Relaxed structures: MnMoO4

In MnMoO4, one Mn atom in 4 (site 2 of 2) was replaced by Co or Ga. All runs used one cell of 24 atoms, in which the atoms and the lattice relaxed.

MnMoO4 (C2/m), spin-polarized, not the ground state, relaxed in r2SCAN:
{"group": "C2/m", "cell": {"a": 10.478, "b": 9.476, "c": 7.139, "beta": 106.69}, "sites": [["Mn", "4g", 0, 0.1839, 0], ["Mn", "4i", 0.2058, 0, 0.3625], ["Mo", "4h", 0, 0.2498, 0.5], ["Mo", "4i", 0.2307, 0.5, 0.0948], ["O", "4i", 0.142, 0, 0.0374], ["O", "4i", 0.1986, 0, 0.6494], ["O", "8j", 0.0419, 0.1528, 0.3075], ["O", "8j", 0.1358, 0.3469, 0.03], ["O", "8j", 0.1391, 0.3542, 0.6076]]}

MnMoO4 (C2/m), spin-polarized, not the ground state, relaxed in PBEsol:
{"group": "C2/m", "cell": {"a": 10.401, "b": 9.399, "c": 7.094, "beta": 107.15}, "sites": [["Mn", "4g", 0, 0.1847, 0], ["Mn", "4i", 0.2063, 0, 0.363], ["Mo", "4h", 0, 0.2486, 0.5], ["Mo", "4i", 0.2317, 0.5, 0.095], ["O", "4i", 0.1412, 0, 0.0388], ["O", "4i", 0.1965, 0, 0.6455], ["O", "8j", 0.042, 0.1523, 0.3044], ["O", "8j", 0.1354, 0.3452, 0.0291], ["O", "8j", 0.141, 0.3546, 0.6083]]}

MnMoO4 (C2/m), spin-polarized, not the ground state, relaxed in r2SCAN+rVV10:
{"group": "C2/m", "cell": {"a": 10.438, "b": 9.42, "c": 7.12, "beta": 107.02}, "sites": [["Mn", "4g", 0, 0.1835, 0], ["Mn", "4i", 0.2059, 0, 0.3622], ["Mo", "4h", 0, 0.2488, 0.5], ["Mo", "4i", 0.2316, 0.5, 0.0953], ["O", "4i", 0.1415, 0, 0.0375], ["O", "4i", 0.1963, 0, 0.6476], ["O", "8j", 0.0419, 0.1523, 0.3065], ["O", "8j", 0.1362, 0.3459, 0.0299], ["O", "8j", 0.14, 0.3537, 0.6092]]}

Co substituting for Mn (site 2 of 2) in MnMoO4 (C2/m), 1 in 4, spin-polarized, not the ground state, relaxed in r2SCAN:
24
Lattice="5.1795 -4.7257 -0.0218 5.1795 4.7257 -0.0218 -2.0098 0 6.8246" pbc="T T T"
Mn 5.209 -2.999 -0.007
Mn 5.209 2.999 -0.007
O 6.55 -1.453 0.175
O 6.55 1.453 0.175
O 1.408 0 0.263
Mo 7.399 0 0.625
O 5.01 -3.292 2.084
O 5.01 3.292 2.084
Co 1.365 0 2.444
O 7.612 0 2.376
O 2.874 -1.377 2.656
O 2.874 1.377 2.656
Mo 4.137 -2.356 3.373
Mo 4.137 2.356 3.373
O 5.365 -1.359 4.108
O 5.365 1.359 4.108
Mn 6.933 0 4.324
O 0.817 0 4.404
O 3.352 -3.283 4.706
O 3.352 3.283 4.706
Mo 0.993 0 6.155
O 6.98 0 6.532
O 1.85 -1.447 6.616
O 1.85 1.447 6.616

Co substituting for Mn (site 2 of 2) in MnMoO4 (C2/m), 1 in 4, spin-polarized, not the ground state, relaxed in r2SCAN+rVV10:
24
Lattice="5.1588 -4.7005 -0.0374 5.1588 4.7005 -0.0374 -2.0225 0 6.8028" pbc="T T T"
Mn 5.189 -2.985 -0.023
Mn 5.189 2.985 -0.023
O 6.529 -1.453 0.151
O 6.529 1.453 0.151
O 1.397 0 0.257
Mo 7.375 0 0.603
O 4.983 -3.277 2.053
O 4.983 3.277 2.053
Co 1.352 0 2.426
O 7.593 0 2.355
O 2.845 -1.373 2.629
O 2.845 1.373 2.629
Mo 4.108 -2.351 3.347
Mo 4.108 2.351 3.347
O 5.336 -1.356 4.084
O 5.336 1.356 4.084
Mn 6.891 0 4.288
O 0.786 0 4.373
O 3.325 -3.27 4.683
O 3.325 3.27 4.683
Mo 0.965 0 6.124
O 6.938 0 6.483
O 1.819 -1.447 6.588
O 1.819 1.447 6.588

Ga substituting for Mn (site 2 of 2) in MnMoO4 (C2/m), 1 in 4, spin-polarized, not the ground state, relaxed in PBEsol:
24
Lattice="5.1053 -4.6591 -0.0703 5.1053 4.6591 -0.0703 -2.0454 0 6.7818" pbc="T T T"
Mn 5.123 -2.937 -0.066
Mn 5.123 2.937 -0.066
O 6.455 -1.459 0.113
O 6.455 1.459 0.113
O 1.399 0 0.371
Mo 7.309 0 0.565
O 4.973 -3.274 2.002
O 4.973 3.274 2.002
O 7.525 0 2.339
Ga 1.331 0 2.42
O 2.745 -1.37 2.575
O 2.745 1.37 2.575
Mo 4.037 -2.359 3.297
Mo 4.037 2.359 3.297
O 5.26 -1.343 4.016
O 5.26 1.343 4.016
Mn 6.778 0 4.221
O 0.742 0 4.271
O 3.269 -3.242 4.67
O 3.269 3.242 4.67
Mo 0.896 0 6.073
O 6.837 0 6.384
O 1.744 -1.461 6.528
O 1.744 1.461 6.528

Ga substituting for Mn (site 2 of 2) in MnMoO4 (C2/m), 1 in 4, spin-polarized, not the ground state, relaxed in r2SCAN+rVV10:
24
Lattice="5.0791 -4.7099 -0.076 5.0791 4.7099 -0.076 -2.0421 0 6.8052" pbc="T T T"
Mn 5.089 -2.998 -0.063
Mn 5.089 2.998 -0.063
O 6.353 -1.426 0.114
O 6.353 1.426 0.114
O 1.388 0 0.429
Mo 7.235 0 0.55
O 4.933 -3.308 2.035
O 4.933 3.308 2.035
O 7.487 0 2.307
Ga 1.359 0 2.398
O 2.76 -1.391 2.578
O 2.76 1.391 2.578
Mo 4.035 -2.374 3.311
Mo 4.035 2.374 3.311
O 5.238 -1.355 4.036
O 5.238 1.355 4.036
O 0.917 0 4.232
Mn 6.779 0 4.229
O 3.289 -3.293 4.659
O 3.289 3.293 4.659
Mo 0.926 0 6.066
O 6.761 0 6.398
O 1.595 -1.573 6.541
O 1.595 1.573 6.541
